Relaxed structures: Sc4InN5

One point defect at a time was put into Sc4InN5: N vacancy (next to 1 In and 5 Sc); Sc vacancy (site 2 of 2). The perfect cell has 30 atoms. Its lattice was held, and the atoms relaxed.

A neutral N vacancy (next to 1 In and 5 Sc) in Sc4InN5 (C2/m), 30-atom cell, relaxed in PBEsol (Quantum ESPRESSO):
29
Lattice="-5.2663 -4.7886 -0.0071 -5.2663 4.7886 -0.0071 3.8209 0 -6.7863" pbc="T T T"
In -1.359 -3.192 -6.626
N -2.97 -1.583 -6.083
N 2.297 -0.014 -6.075
N -2.972 1.596 -6.093
Sc 0.988 -1.529 -5.491
Sc -4.278 -0.067 -5.498
Sc 0.937 1.596 -5.395
N -5.744 -1.584 -4.724
N -0.478 -0.012 -4.717
Sc -7.263 -0.078 -4.051
Sc -1.94 1.596 -4.076
Sc -1.996 -1.518 -4.044
N -3.345 -3.192 -3.426
N -3.371 0.015 -3.418
N -3.371 3.177 -3.418
Sc -4.805 -1.595 -2.724
Sc 0.462 -0.001 -2.717
Sc -4.74 1.596 -2.626
N -0.978 -1.607 -2.13
N -6.244 0.011 -2.138
N -0.963 1.596 -2.055
Sc -7.623 -1.614 -1.375
Sc -2.357 0.018 -1.368
Sc -7.666 1.596 -1.414
N -3.751 -1.578 -0.724
N -9.017 -0.018 -0.731
N -3.775 1.596 -0.743
In -5.265 -0.005 -0.014
In -5.265 3.197 -0.014

A neutral Sc vacancy (site 2 of 2) in Sc4InN5 (C2/m), 30-atom cell, relaxed in PBEsol (Quantum ESPRESSO):
29
Lattice="-5.2663 -4.7886 -0.0071 -5.2663 4.7886 -0.0071 3.8209 0 -6.7863" pbc="T T T"
In -1.349 -3.235 -6.766
In -1.532 0 -6.756
In -1.349 3.235 -6.766
N -2.865 -1.71 -6.141
N -2.865 1.71 -6.141
N 2.332 0 -6.05
Sc 0.931 -1.655 -5.422
Sc 0.931 1.655 -5.422
N -0.495 0 -4.71
N -5.818 -1.703 -4.646
N -5.818 1.703 -4.646
Sc -1.989 -1.558 -4.089
Sc -7.126 0 -4.126
Sc -1.989 1.558 -4.089
N -3.378 -3.174 -3.419
N -3.378 3.174 -3.419
N -3.313 0 -3.245
Sc -4.796 -1.578 -2.764
Sc 0.471 0 -2.76
Sc -4.796 1.578 -2.764
N -0.975 -1.594 -2.093
N -6.245 0 -2.118
N -0.975 1.594 -2.093
Sc -7.657 -1.58 -1.345
Sc -2.373 0 -1.337
Sc -7.657 1.58 -1.345
N -9.062 0 -0.868
N -3.749 -1.599 -0.71
N -3.749 1.599 -0.71
